Crystal record: TeSMo2O12 (I4mm)

TeSMo2O12 was derived from WMoO6 (P4mm; itself made from WO3 by substitution) by replacing 50% of the W by Te in an ordered pattern, then replacing W by S.

Method
PBE: plane-wave DFT (VASP), gave the structure
HSE06@PBE: hybrid DFT (GPAW), at the PBE geometry

Computing times, on virtual CPUs of a shared server
Method | k-points | One run
PBE (VASP) | 6×6×6 | not given
HSE06@PBE (GPAW) | 3×3×3 | 5.4 min on 6 CPUs
One run is the wall time to compute the 16-atom cell from scratch, at fixed geometry with those k-points, plus any analysis of its bands, orbitals and charges, which differs between methods.

An atom moved by 0.9 Å as the cell relaxed, so its bonds may not be those that it was built with. The cell's proportions changed by 41% as it relaxed. A machine-learned potential finds that this structure, once disturbed, distorts and gains at least 153 meV per atom. The HSE06@PBE k-mesh misses a band edge, which was reached by a step of 0.14 eV along the PBE bands. Spin-orbit coupling is left out of the properties listed below, though the crystal holds Te. The formation energy's elemental references include the S8 molecule.

Structure
The crystal is tetragonal (I4mm). Its primitive cell in extended XYZ format, in Å:
16
Lattice="-3.5102 3.5102 5.0454 3.5102 -3.5102 5.0454 3.5102 3.5102 5.0454" pbc="T T T"
O 0 3.51 7.834
O 3.51 0 8.094
O 0 0 7.952
O 0 0 2.907
O 1.939 0 4.727
O -1.832 3.51 5.459
O 0 5.082 9.772
O 3.51 1.832 10.505
O 1.572 3.51 9.772
O 1.832 3.51 5.459
O 0 1.939 9.772
O 0 1.678 5.459
Mo 0 0 9.629
Mo 0 0 4.584
Te 3.51 0 9.889
S 0 3.51 9.277

Properties
Band gap (eV): PBE gives 1.08, HSE06@PBE gives 2.71
Formation energy (eV/atom): PBE gives −1.204
Volume per atom (Å³): PBE gives 15.54
Harmonic-mean electron mass (m_e): PBE gives 1.471

In PBE the gap is indirect; the valence edge is mainly O p; the conduction edge is mainly O p and Mo d.

Stability
At 0 K, the machine-learned potential PET-OMAD-S finds it unstable, with imaginary vibration at the zone centre (down to 108i cm⁻¹).